Trigonal Sb6SeTe8 from first principles

The starting structure is that of Sb2Te3 (R-3m), with 1/9 of the Te replaced by Se in one ordered arrangement.

How was it computed?
VASP relaxed the cell in r2SCAN+rVV10, with PBE PAW potentials (Se, Sb, Te), a 450 eV cutoff, Gaussian smearing of 0.1 eV. That geometry also served for the hybrid HSE06 (VASP). A copy was also relaxed with rev-vdW-DF2 (VASP).

Computing times, on virtual CPUs of a shared Intel Xeon server
Method | k-points | One run
r2SCAN+rVV10 (VASP) | 9×9×1 | not given
rev-vdW-DF2 (VASP) | 9×9×1 | not given
r2SCAN+rVV10 (VASP, second run) | 9×9×1 | not given
TASK (GPAW) | 9×9×1 | 23 min on 8 CPUs
CAM-B3LYP (VASP) | 5×5×1 | not given
HSE06 (VASP) | 5×5×1 | not given
One run is the wall time to compute the 15-atom cell from scratch, at fixed geometry with those k-points, plus any analysis of its bands, orbitals and charges, which differs between methods.

Spin-orbit coupling is left out of the properties listed below, though the crystal holds Sb and Te.

Where are the atoms?
Trigonal, P3m1 (No. 156), with a = 4.265 Å, c = 30.660 Å
Se 1a (0, 0, 0.2159)
Sb 1a (0, 0, 0.6013), 1a (0, 0, 0.3923), 1c (2/3, 1/3, 0.9400), 1c (2/3, 1/3, 0.7311), 1b (1/3, 2/3, 0.2623), 1b (1/3, 2/3, 0.0699)
Te 1a (0, 0, 0.7869), 1a (0, 0, 0.0044), 1c (2/3, 1/3, 0.1254), 1c (2/3, 1/3, 0.5454), 1c (2/3, 1/3, 0.3269), 1b (1/3, 2/3, 0.4484), 1b (1/3, 2/3, 0.8840), 1b (1/3, 2/3, 0.6659)

What does the calculation predict?
Property | Method and value
Band gap (eV) | r2SCAN+rVV10 gives 0.21, HSE06 gives 0.36, rev-vdW-DF2 gives 0.06
Formation energy (eV/atom) | r2SCAN+rVV10 gives −0.143, rev-vdW-DF2 gives −0.139
Volume per atom (Å³) | r2SCAN+rVV10 gives 32.19, rev-vdW-DF2 gives 31.97

The r2SCAN+rVV10 gap is so narrow that the bands may be crossed or inverted. CAM-B3LYP typically makes a semiconductor's gap 2.5 eV too wide. The hybrid CAM-B3LYP in the program VASP disagrees on the band gap, giving 2.21 eV.